Trigonal PtVTe2Se2 from first principles

This crystal was modelled from PtPdTe2Se2 (P3m1; itself made from PdTeSe by substitution) by replacing Pd by V.

Structure relaxed by PBE+D3(BJ) in the program VASP.

Computing times, on virtual CPUs of a shared server
Method | k-points | One run
PBE+D3(BJ) (VASP) | 10×10×2 | 4.9 min on 8 CPUs
One run is the wall time to compute the 12-atom cell from scratch, at fixed geometry with those k-points, plus any analysis of its bands, orbitals and charges, which differs between methods.

A machine-learned potential finds that this structure, once disturbed, distorts and gains at least 10 meV per atom. The density of states is a broadened average over interpolated bands, and can be 20% or more from the value at the Fermi level itself. The spins were started parallel, and another order may lie lower.

Formation energy (eV/atom): PBE+D3(BJ) gives −0.380
Spin moment per atom (μB): PBE+D3(BJ) gives 0.23
Volume per atom (Å³): PBE+D3(BJ) gives 22.27
Density of states within 0.4 eV of E_F (states/eV per atom): PBE+D3(BJ) gives 0.57

It has no band gap in PBE+D3(BJ), and the states at the Fermi level are mainly V d.

The crystal is trigonal (P3m1). Its primitive cell in fractional coordinates:
a, b, c = 3.773, 3.773, 21.682 Å; α, β, γ = 90°, 90°, 120°
Se 0.3333 0.6667 0.9432
Se 0.3333 0.6667 0.6766
Se 0.3333 0.6667 0.4304
Se 0.3333 0.6667 0.1924
V 0.6667 0.3333 0.0014
V 0.6667 0.3333 0.7368
Te 0 0 0.814
Te 0 0 0.5596
Te 0 0 0.3214
Te 0 0 0.079
Pt 0.6667 0.3333 0.4911
Pt 0.6667 0.3333 0.2539